Relaxed structures: GaAl2As3

One point defect at a time was put into GaAl2As3: Al-on-Ga antisite; As vacancy (next to 4 Al); Ga interstitial. The perfect cell has 30 atoms. Its lattice was held, and the atoms relaxed.

A neutral Al-on-Ga antisite in GaAl2As3 (I-4m2), 30-atom cell, relaxed in PBEsol (GPAW):
{"group": "I-4", "cell": {"a": 8.998, "c": 17.036}, "sites": [["Al", "2c", 0, 0.5, 0.25], ["Al", "4f", 0, 0.5, 0.5833], ["Al", "8g", 0.0997, 0.2, 0.0833], ["Al", "8g", 0.1002, 0.2001, 0.4167], ["As", "2a", 0, 0, 0], ["As", "4e", 0, 0, 0.3338], ["As", "8g", 0.0998, 0.6995, 0.1664], ["As", "8g", 0.0999, 0.7, 0.5], ["As", "8g", 0.1001, 0.7001, 0.8338], ["Ga", "8g", 0.0999, 0.2, 0.75]]}

A neutral Ga interstitial in GaAl2As3 (I-4m2), 30-atom cell, relaxed in PBEsol (GPAW):
{"group": "I-4", "cell": {"a": 8.998, "c": 17.036}, "sites": [["Al", "4e", 0, 0, 0.1664], ["Al", "8g", 0.1033, 0.6964, 0.333], ["Al", "8g", 0.1051, 0.714, 0.6611], ["As", "2c", 0, 0.5, 0.25], ["As", "4f", 0, 0.5, 0.5827], ["As", "8g", 0.0903, 0.2061, 0.4194], ["As", "8g", 0.1001, 0.1978, 0.0842], ["As", "8g", 0.102, 0.1978, 0.7502], ["Ga", "2b", 0, 0, 0.5], ["Ga", "2d", 0, 0.5, 0.75], ["Ga", "8g", 0.0971, 0.7024, 0.9998]]}
